Relaxed structures: MnFe2Ni5

Biaxial strain was applied to MnFe2Ni5 in the (001) plane. Positive strain is tensile. Indices refer to the conventional cell of the ordered crystal (C222). On the tetragonal axes of the simpler crystal in which Mn and Ni aren't told apart, (001) is of the type {110}. The atoms and the rest of the lattice relaxed, so that the only stress is the imposed one.

MnFe2Ni5 (C222), +1% biaxial strain in the (001) plane, spin-polarized, relaxed in PBEsol (VASP):
{"group": "C222", "cell": {"a": 4.972, "b": 7.195, "c": 4.925}, "sites": [["Fe", "4k", 0.25, 0.25, 0.77], ["Mn", "2c", 0, 0.5, 0.5], ["Ni", "2a", 0, 0, 0], ["Ni", "2b", 0, 0.5, 0], ["Ni", "2d", 0, 0, 0.5], ["Ni", "4k", 0.25, 0.25, 0.2625]]}

MnFe2Ni5 (C222), +2% biaxial strain in the (001) plane, spin-polarized, relaxed in PBEsol (VASP):
{"group": "C222", "cell": {"a": 5.021, "b": 7.266, "c": 4.896}, "sites": [["Fe", "4k", 0.25, 0.25, 0.77], ["Mn", "2c", 0, 0.5, 0.5], ["Ni", "2a", 0, 0, 0], ["Ni", "2b", 0, 0.5, 0], ["Ni", "2d", 0, 0, 0.5], ["Ni", "4k", 0.25, 0.25, 0.2629]]}

MnFe2Ni5 (C222), +3% biaxial strain in the (001) plane, spin-polarized, relaxed in PBEsol (VASP):
{"group": "C222", "cell": {"a": 5.07, "b": 7.337, "c": 4.868}, "sites": [["Fe", "4k", 0.25, 0.25, 0.7701], ["Mn", "2c", 0, 0.5, 0.5], ["Ni", "2a", 0, 0, 0], ["Ni", "2b", 0, 0.5, 0], ["Ni", "2d", 0, 0, 0.5], ["Ni", "4k", 0.25, 0.25, 0.2635]]}

MnFe2Ni5 (C222), +3% biaxial strain in the (001) plane, other dimensions held, spin-polarized, relaxed in PBEsol (VASP):
{"group": "C222", "cell": {"a": 5.07, "b": 7.337, "c": 4.956}, "sites": [["Fe", "4k", 0.25, 0.25, 0.7712], ["Mn", "2c", 0, 0.5, 0.5], ["Ni", "2a", 0, 0, 0], ["Ni", "2b", 0, 0.5, 0], ["Ni", "2d", 0, 0, 0.5], ["Ni", "4k", 0.25, 0.25, 0.2631]]}
